Relaxed structures: AlBN2

Biaxial strain was applied to AlBN2 in the (001) plane. Positive strain is tensile. The atoms and the rest of the lattice relaxed, so that the only stress is the imposed one.

AlBN2 (P-4m2), relaxed in LDA (Quantum ESPRESSO):
{"group": "P-4m2", "cell": {"a": 2.777, "c": 4.102}, "sites": [["Al", "1a", 0, 0, 0], ["B", "1c", 0.5, 0.5, 0.5], ["N", "2g", 0, 0.5, 0.2911]]}

AlBN2 (P-4m2), -1.2% biaxial strain in the (001) plane, relaxed in LDA (Quantum ESPRESSO):
{"group": "P-4m2", "cell": {"a": 2.743, "c": 4.134}, "sites": [["Al", "1a", 0, 0, 0], ["B", "1c", 0.5, 0.5, 0.5], ["N", "2g", 0, 0.5, 0.2915]]}

AlBN2 (P-4m2), -1.2% biaxial strain in the (001) plane, relaxed in r2SCAN (VASP):
{"group": "P-4m2", "cell": {"a": 2.768, "c": 4.143}, "sites": [["Al", "1a", 0, 0, 0], ["B", "1c", 0.5, 0.5, 0.5], ["N", "2g", 0, 0.5, 0.2889]]}

AlBN2 (P-4m2), -2.4% biaxial strain in the (001) plane, relaxed in LDA (Quantum ESPRESSO):
{"group": "P-4m2", "cell": {"a": 2.71, "c": 4.165}, "sites": [["Al", "1a", 0, 0, 0], ["B", "1c", 0.5, 0.5, 0.5], ["N", "2g", 0, 0.5, 0.2919]]}

AlBN2 (P-4m2), -2.4% biaxial strain in the (001) plane, relaxed in r2SCAN (VASP):
{"group": "P-4m2", "cell": {"a": 2.734, "c": 4.174}, "sites": [["Al", "1a", 0, 0, 0], ["B", "1c", 0.5, 0.5, 0.5], ["N", "2g", 0, 0.5, 0.2894]]}

AlBN2 (P-4m2), -3.6% biaxial strain in the (001) plane, relaxed in LDA (Quantum ESPRESSO):
{"group": "P-4m2", "cell": {"a": 2.677, "c": 4.195}, "sites": [["Al", "1a", 0, 0, 0], ["B", "1c", 0.5, 0.5, 0.5], ["N", "2g", 0, 0.5, 0.2923]]}

AlBN2 (P-4m2), -3.6% biaxial strain in the (001) plane, relaxed in PBEsol (VASP):
{"group": "P-4m2", "cell": {"a": 2.695, "c": 4.22}, "sites": [["Al", "1a", 0, 0, 0], ["B", "1c", 0.5, 0.5, 0.5], ["N", "2g", 0, 0.5, 0.2921]]}

AlBN2 (P-4m2), -3.6% biaxial strain in the (001) plane, relaxed in r2SCAN (VASP):
{"group": "P-4m2", "cell": {"a": 2.701, "c": 4.203}, "sites": [["Al", "1a", 0, 0, 0], ["B", "1c", 0.5, 0.5, 0.5], ["N", "2g", 0, 0.5, 0.2899]]}

AlBN2 (P-4m2), -3.6% biaxial strain in the (001) plane, other dimensions held, relaxed in LDA (Quantum ESPRESSO):
{"group": "P-4m2", "cell": {"a": 2.677, "c": 4.102}, "sites": [["Al", "1a", 0, 0, 0], ["B", "1c", 0.5, 0.5, 0.5], ["N", "2g", 0, 0.5, 0.2924]]}

AlBN2 (P-4m2), -3.6% biaxial strain in the (001) plane, other dimensions held, relaxed in r2SCAN (VASP):
{"group": "P-4m2", "cell": {"a": 2.701, "c": 4.112}, "sites": [["Al", "1a", 0, 0, 0], ["B", "1c", 0.5, 0.5, 0.5], ["N", "2g", 0, 0.5, 0.29]]}
